Crystal record: CsScGeBr3Cl3 (P1)

CsScGeBr3Cl3 was derived from RbScGeCl6 (P312) by replacing 50% of the Cl by Br in an ordered pattern, then replacing Rb by Cs.

r2SCAN: meta-GGA DFT (our DFT code), gave the structure
HSE06: hybrid DFT (our DFT code), at the r2SCAN geometry
PBEsol: plane-wave DFT (our DFT code), relaxed for itself

Computing times, on virtual CPUs of a shared AMD EPYC server
Method | k-points | One run
r2SCAN (our DFT code) | 4×4×4 | 1.7 min on 1 CPU
PBEsol (our DFT code) | 4×4×4 | 58 s on 1 CPU
LAK (VASP) | 4×4×4 | not given
MVS (VASP) | 4×4×4 | not given
LC-ωPBE (VASP) | 3×3×2 | not given
HSE06 (our DFT code) | 3×3×2 | 67 s on 1 CPU
One run is the wall time to compute the 9-atom cell from scratch, at fixed geometry with those k-points, plus any analysis of its bands, orbitals and charges, which differs between methods.

The formation energy's elemental references include the Br2 molecule.

The crystal is triclinic (P1). Its primitive cell in JSON:
{"lattice_angstrom": [[3.4576, 0.0443, 6.0017], [-6.8891, -0.0329, -0.0151], [-0.036, -7.9233, -0.0323]], "species": ["Cl", "Cl", "Cl", "Br", "Br", "Br", "Sc", "Ge", "Cs"], "fractional": [[0.0154, 0.375, 0.3301], [0.6203, 0.9664, 0.6779], [0.3664, 0.372, 0.6785], [0.6255, 0.6325, 0.3], [0.353, 0.9798, 0.3035], [0.0195, 0.6319, 0.7127], [0.332, 0.6564, 0.5074], [0.6665, 0.3285, 0.4981], [0.0014, 0.0574, 0.9919]]}

Method | Band gap (eV) | Formation energy (eV/atom) | Volume per atom (Å³) | Bulk modulus (GPa)
r2SCAN | 3.22 | −1.792 | 36.35 | n/a
HSE06 | 4.11 | n/a | n/a | n/a
PBEsol | 2.89 | −1.648 | 35.07 | 14

In r2SCAN the gap is nearly direct; the valence edge is mainly Br p and Ge s; the conduction edge is mainly Sc d. LC-ωPBE typically makes a semiconductor's gap 4.5 eV too wide. The hybrid LC-ωPBE in the program VASP disagrees on the band gap, giving 9.16 eV.

At 0 K, r2SCAN finds a vibration that is very soft or unstable.